Computed properties of Ta2Nb2S5Te3 (Cm)

Ta2Nb2S5Te3 was modelled from Ta2Mo2S5Te3 (Cm; itself made from MoS2 by substitution) by replacing Mo by Nb.

Method
Structure relaxed by PBE+D3(BJ) in a DFT program.

Computing times, on virtual CPUs of a shared Intel Xeon (Granite Rapids) server
Method | k-points | One run
PBE+D3(BJ) | 10×6×10 | 2.9 min on 6 CPUs
r2SCAN+D3(BJ)-ATM | 10×6×10 | 8.1 min on 6 CPUs
One run is the wall time to compute the 12-atom cell from scratch, at fixed geometry with those k-points, plus any analysis of its bands, orbitals and charges, which differs between methods.

The density of states is a broadened average over interpolated bands, and can be 20% or more from the value at the Fermi level itself. The orbitals' densities at the program's own Fermi level add up to more than the PBE+D3(BJ) density of states. Two such values in three are over 10% too low, and some by half. The formation energy's elemental references include the S8 molecule.

Structure
The crystal is monoclinic (Cm). Its primitive cell in extended XYZ format, in Å:
12
Lattice="0 -3.3499 0 -1.2374 0 5.8059 -11.9134 1.6749 -5.4054" pbc="T T T"
S -8.096 -1.675 -0.565
S -11.083 -1.675 -1.203
S -8.692 0 2.369
S -4.515 -1.675 -1.999
S -10.476 0 -4.072
Nb -9.805 0 0.116
Nb -4.086 0 3.275
Te -5.539 0 0.87
Te -1.776 0 1.663
Te -2.25 -1.675 4.607
Ta -3.421 -1.675 0.144
Ta -9.166 -1.675 -2.802

Properties
Method | Formation energy (eV/atom) | Volume per atom (Å³) | Density of states within 0.4 eV of E_F (states/eV per atom)
PBE+D3(BJ) | −0.859 | 21.18 | 0.73

It has no band gap in PBE+D3(BJ), and the states at the Fermi level are mainly Nb d and Ta d.